Y2Ag3CrF12 (P3)

The starting structure is that of NaYF4 (P3), with the Y on one of its sites replaced by Cr, and Na replaced by Ag.

VASP relaxed the atoms and the lattice in PBE+U, with PBE PAW potentials (F, Cr_pv, Y_sv, Ag), a 520 eV cutoff, Gaussian smearing of 0.05 eV, U = 3.7 eV on Cr d and 4×4×4 k-points along the computed cell's own vectors. r2SCAN was run once at that geometry, with no U, from the same starting spins. Its potential for Cr has the 3p shell in the core. The spins are collinear and spin–orbit coupling is left out, so no moment has an orbital part. An atom's moment is the part within a sphere round it, so the atoms' moments needn't add up to the cell's. In a test, such moments on V to Ni lay typically 0.2 to 0.4 μB from measured ordered moments.

Computing times, on virtual CPUs of a shared Intel Xeon server
Method | k-points | Work | Runs | Total CPU time
PBE+U (VASP) | 4×4×4 | 1 cell of 18 atoms, relaxed | 3 | 45 min
r2SCAN (VASP) | 4×4×4 | 1 cell of 18 atoms, fixed geometry | 1 | 61 min
A total includes any relaxation, mostly from another method's geometry, and further runs for band edges, spin states, other properties or references, whose cells and meshes can differ.

The PBE+U formation energy is against the pure elements, each relaxed by the same method but with no U on Cr. It includes the fitted corrections of Wang et al. (2021) that the Materials Project uses: −0.462 eV for each F and −1.999 eV for each Cr. In a test on known compounds, such values lay typically 0.05 eV per atom from measured enthalpies, and over 0.18 in one case of ten. It doesn't show whether the crystal is stable against other compounds.

Property | Method and value
Net spin moment of the 18-atom cell | PBE+U gives 3.00 μB, r2SCAN gives 3.00 μB
Formation energy | PBE+U gives −2.959 eV/atom
Volume | PBE+U gives 12.97 Å³ per atom

In PBE+U the state given has parallel spins, and a gap at the computed k-points. Its spins started with sizes of 4 μB on Cr. The crystal was relaxed from a start with parallel spins. No other order was tried, so the true one is left open. The relaxation kept the symmetry of the atoms and their starting spins. Any distortions of under 0.02 Å were then averaged out.

The crystal is trigonal (P3). Its 18-atom cell in POSCAR format:
Y2Ag3CrF12
1.0
6.3074 0 0
-3.1537 5.4623 0
0 0 6.778
F Cr Y Ag
12 1 2 3
Direct
0.453 0.3888 0.1232
0.4697 0.4084 0.6165
0.6112 0.0642 0.1232
0.5916 0.0612 0.6165
0.9358 0.547 0.1232
0.9388 0.5303 0.6165
0.7601 0.7708 0.3221
0.7633 0.7547 0.9096
0.0107 0.2399 0.3221
0.9914 0.2367 0.9096
0.2292 0.9893 0.3221
0.2453 0.0086 0.9096
0 0 0.1253
0.6667 0.3333 0.3673
0.6667 0.3333 0.8731
0.3333 0.6667 0.333
0.3333 0.6667 0.8694
0 0 0.6216

Spin moments in μB, in the same order of atoms:
PBE+U: 0.00 0.00 0.00 0.00 0.00 0.00 −0.02 0.00 −0.02 0.00 −0.02 0.00 2.97 0.00 0.00 −0.01 0.00 0.00
r2SCAN: 0.01 0.00 0.01 0.00 0.01 0.00 −0.01 0.01 −0.01 0.01 −0.01 0.01 2.91 0.00 0.00 −0.01 0.00 0.00